Relaxed structures: CuBiO2

Biaxial strain was applied to CuBiO2 in the (001) plane. Positive strain is tensile. Indices refer to the conventional cell of the ordered crystal (P21/m). The atoms and the rest of the lattice relaxed, so that the only stress is the imposed one.

CuBiO2 (P21/m), relaxed in PBEsol (VASP):
{"group": "P2_1/m", "cell": {"a": 6.036, "b": 3.585, "c": 6.578, "beta": 116.84}, "sites": [["Bi", "2e", 0.4182, 0.25, 0.2285], ["Cu", "2e", 0.0313, 0.25, 0.6624], ["O", "2e", 0.2985, 0.75, 0.4164], ["O", "2e", 0.3694, 0.25, 0.8056]]}

CuBiO2 (P21/m), -0.75% biaxial strain in the (001) plane, relaxed in PBEsol (VASP):
{"group": "P2_1/m", "cell": {"a": 5.988, "b": 3.558, "c": 6.595, "beta": 115.95}, "sites": [["Bi", "2e", 0.4166, 0.25, 0.229], ["Cu", "2e", 0.0313, 0.25, 0.6614], ["O", "2e", 0.3002, 0.75, 0.4208], ["O", "2e", 0.3689, 0.25, 0.8078]]}

CuBiO2 (P21/m), -1.5% biaxial strain in the (001) plane, relaxed in PBEsol (VASP):
{"group": "P2_1/m", "cell": {"a": 5.943, "b": 3.531, "c": 6.612, "beta": 115.05}, "sites": [["Bi", "2e", 0.4153, 0.25, 0.2296], ["Cu", "2e", 0.0313, 0.25, 0.6605], ["O", "2e", 0.3017, 0.75, 0.4249], ["O", "2e", 0.368, 0.25, 0.8098]]}

CuBiO2 (P21/m), -2.25% biaxial strain in the (001) plane, relaxed in PBEsol (VASP):
{"group": "P2_1/m", "cell": {"a": 5.898, "b": 3.504, "c": 6.628, "beta": 114.1}, "sites": [["Bi", "2e", 0.4143, 0.25, 0.2303], ["Cu", "2e", 0.0313, 0.25, 0.6597], ["O", "2e", 0.3029, 0.75, 0.4289], ["O", "2e", 0.3668, 0.25, 0.8119]]}

CuBiO2 (P21/m), -2.25% biaxial strain in the (001) plane, other dimensions held, relaxed in PBEsol (VASP):
{"group": "P2_1/m", "cell": {"a": 5.901, "b": 3.504, "c": 6.548, "beta": 116.32}, "sites": [["Bi", "2e", 0.4023, 0.25, 0.2226], ["Cu", "2e", 0.0352, 0.25, 0.6596], ["O", "2e", 0.3009, 0.75, 0.4254], ["O", "2e", 0.3774, 0.25, 0.812]]}
